Computed properties of Y4Si2SeS (R3m)

Y4Si2SeS was built from Y2CS (R3m) by making a 2 + 2 superlattice of S and Se (0001) planes (on the ordered crystal's own axes), then replacing C by Si.

How was it computed?
Structure relaxed by r2SCAN in the program VASP. Relaxed separately: PBEsol (VASP) and the machine-learned potential SevenNet-0.

Computing times, on virtual CPUs of a shared Intel Xeon server
Method | k-points | One run
r2SCAN (VASP) | 8×8×8 | 14 min on 16 CPUs
PBEsol (VASP) | 8×8×8 | 11 min on 16 CPUs
TASK (VASP) | 8×8×8 | 23 min on 12 CPUs
SevenNet-0 | n/a | under 1 s on 1 CPU
One run is the wall time to compute the 16-atom cell from scratch, at fixed geometry with those k-points, plus any analysis of its bands, orbitals and charges, which differs between methods.

The formation energy's elemental references include the S8 molecule. The density of states is a broadened average over interpolated bands, and can be 20% or more from the value at the Fermi level itself.

What does the calculation predict?
Property | Method and value
Formation energy (eV/atom) | r2SCAN gives −1.433, PBEsol gives −1.276, SevenNet-0 gives −1.263
Volume per atom (Å³) | r2SCAN gives 24.67, PBEsol gives 23.51, SevenNet-0 gives 24.16
Bulk modulus (GPa) | SevenNet-0 gives 60
Density of states within 0.4 eV of E_F (states/eV per atom) | r2SCAN gives 0.33, PBEsol gives 0.48

It has no band gap in r2SCAN, and the states at the Fermi level are mainly Y d and Si p. TASK in the program VASP disagrees on the density of states within 0.4 eV of E_F, giving 0.18 states/eV per atom.

What is known of its stability?
At 0 K, SevenNet-0 finds no imaginary vibration in a supercell of 64 atoms.

Where are the atoms?
The crystal is trigonal (R3m). Its primitive cell in extended XYZ format, in Å:
16
Lattice="2.0137 -3.4878 0 -4.0274 0 0 -2.0137 1.1626 -28.1058" pbc="T T T"
Si -2.014 -1.163 -22.557
Si 0 -2.325 -15.439
Si -4.027 0 -8.507
Si -2.014 -1.163 -1.572
Se -4.027 0 -26.057
Se -2.014 -1.163 -18.939
S 0 -2.325 -11.902
S -4.027 0 -4.967
Y 0 -2.325 -28.04
Y -4.027 0 -20.915
Y -2.014 -1.163 -13.795
Y 0 -2.325 -6.867
Y 0 -2.325 -24.17
Y -4.027 0 -17.047
Y -2.014 -1.163 -10.125
Y 0 -2.325 -3.194